Relaxed structures: Hf2ZrTiN4

Biaxial strain was applied to Hf2ZrTiN4 in the (001) plane. Positive strain is tensile. Indices refer to the conventional cell of the ordered crystal (Cm). The atoms and the rest of the lattice relaxed, so that the only stress is the imposed one.

Hf2ZrTiN4 (Cm), -3% biaxial strain in the (001) plane, relaxed in LDA (VASP):
{"group": "Cm", "cell": {"a": 10.043, "b": 3.033, "c": 5.554, "beta": 100.66}, "sites": [["Hf", "2a", 0.002, 0, 0.003], ["Hf", "2a", 0.2476, 0, 0.7414], ["N", "2a", 0.1178, 0, 0.3826], ["N", "2a", 0.1241, 0.5, 0.8673], ["N", "2a", 0.3773, 0, 0.1206], ["N", "2a", 0.381, 0.5, 0.6305], ["Ti", "2a", 0.4965, 0, 0.4956], ["Zr", "2a", 0.2536, 0.5, 0.259]]}

Hf2ZrTiN4 (Cm), -1.5% biaxial strain in the (001) plane, relaxed in LDA (VASP):
{"group": "Cm", "cell": {"a": 10.198, "b": 3.08, "c": 5.485, "beta": 100.28}, "sites": [["Hf", "2a", 0.0015, 0, 0.0021], ["Hf", "2a", 0.2479, 0, 0.7429], ["N", "2a", 0.1182, 0, 0.3819], ["N", "2a", 0.1237, 0.5, 0.8669], ["N", "2a", 0.378, 0, 0.1223], ["N", "2a", 0.3802, 0.5, 0.6296], ["Ti", "2a", 0.4975, 0, 0.4969], ["Zr", "2a", 0.253, 0.5, 0.2573]]}

Hf2ZrTiN4 (Cm), +1.5% biaxial strain in the (001) plane, relaxed in LDA (VASP):
{"group": "Cm", "cell": {"a": 10.509, "b": 3.174, "c": 5.362, "beta": 99.76}, "sites": [["Hf", "2a", 0.2515, 0.5, 0.2542], ["Hf", "2a", 0.4992, 0.5, 0.999], ["N", "2a", 0.1206, 0.5, 0.8748], ["N", "2a", 0.1214, 0, 0.3715], ["N", "2a", 0.3774, 0, 0.1341], ["N", "2a", 0.3809, 0.5, 0.6192], ["Ti", "2a", 0.001, 0.5, 0.5014], ["Zr", "2a", 0.2481, 0, 0.7458]]}

Hf2ZrTiN4 (Cm), +3% biaxial strain in the (001) plane, relaxed in LDA (VASP):
{"group": "Cm", "cell": {"a": 10.664, "b": 3.221, "c": 5.312, "beta": 99.66}, "sites": [["Hf", "2a", 0.2514, 0.5, 0.2532], ["Hf", "2a", 0.4994, 0.5, 0.9993], ["N", "2a", 0.12, 0.5, 0.8739], ["N", "2a", 0.1222, 0, 0.3715], ["N", "2a", 0.3779, 0, 0.1345], ["N", "2a", 0.3804, 0.5, 0.6197], ["Ti", "2a", 0.0003, 0.5, 0.5011], ["Zr", "2a", 0.2485, 0, 0.7468]]}

Hf2ZrTiN4 (Cm), +3% biaxial strain in the (001) plane, other dimensions held, relaxed in LDA (VASP):
{"group": "Cm", "cell": {"a": 10.664, "b": 3.221, "c": 5.426, "beta": 100.27}, "sites": [["Hf", "2a", 0.2522, 0.5, 0.2544], ["Hf", "2a", 0.4995, 0.5, 0.999], ["N", "2a", 0.1204, 0.5, 0.8757], ["N", "2a", 0.1226, 0, 0.3702], ["N", "2a", 0.3773, 0, 0.1335], ["N", "2a", 0.3799, 0.5, 0.6201], ["Ti", "2a", 0.0008, 0.5, 0.5013], ["Zr", "2a", 0.2473, 0, 0.7457]]}
